Relaxed structures: ScIrSi3

Films of ScIrSi3 with (100) faces were cut to different thicknesses. Each has the bulk's composition, and bare surfaces. Indices refer to the conventional cell of the ordered crystal (I4mm). The in-plane lattice was held at the bulk's, and all atoms relaxed.

The (100) surface of ScIrSi3 (I4mm), 4.1 Å film, relaxed in PBEsol (Quantum ESPRESSO):
10
Lattice="4.0499 0 0 0 9.7751 0 0 0 15.0275" pbc="T T F"
Si 0 2.388 6.347
Si 2.025 0.878 6.372
Si 0 7.061 6.459
Ir 2.025 8.258 6.523
Sc 2.025 4.89 6.993
Sc 0 0.003 8.035
Ir 0 3.37 8.505
Si 2.025 2.173 8.569
Si 0 5.766 8.655
Si 2.025 7.276 8.68

The (100) surface of ScIrSi3 (I4mm), 6.1 Å film, relaxed in PBEsol (Quantum ESPRESSO):
15
Lattice="4.0499 0 0 0 9.7751 0 0 0 17.0551" pbc="T T F"
Si 2.025 0.799 6.449
Si 0 2.274 6.402
Si 0 7.106 6.36
Ir 2.025 8.237 6.503
Sc 2.025 5.006 6.856
Sc 0 0.107 8.528
Si 2.025 2.211 8.528
Ir 0 3.392 8.528
Si 0 5.727 8.528
Si 2.025 7.255 8.528
Sc 2.025 5.006 10.199
Si 2.025 0.799 10.606
Ir 2.025 8.237 10.552
Si 0 2.274 10.653
Si 0 7.106 10.695

The (100) surface of ScIrSi3 (I4mm), 8.1 Å film, relaxed in PBEsol (Quantum ESPRESSO):
20
Lattice="4.0499 0 0 0 9.7751 0 0 0 19.0826" pbc="T T F"
Si 0 2.174 6.338
Si 2.025 0.756 6.356
Si 0 7.094 6.431
Ir 2.025 8.221 6.57
Sc 2.025 5.086 6.977
Si 2.025 2.241 8.341
Ir 0 3.417 8.419
Sc 0 0.076 8.529
Si 2.025 7.268 8.616
Si 0 5.73 8.676
Si 2.025 0.842 10.407
Si 0 2.381 10.467
Sc 2.025 4.964 10.553
Si 0 7.129 10.741
Ir 2.025 8.304 10.664
Sc 0 0.199 12.105
Ir 0 3.333 12.513
Si 2.025 2.206 12.651
Si 0 5.643 12.727
Si 2.025 7.061 12.744
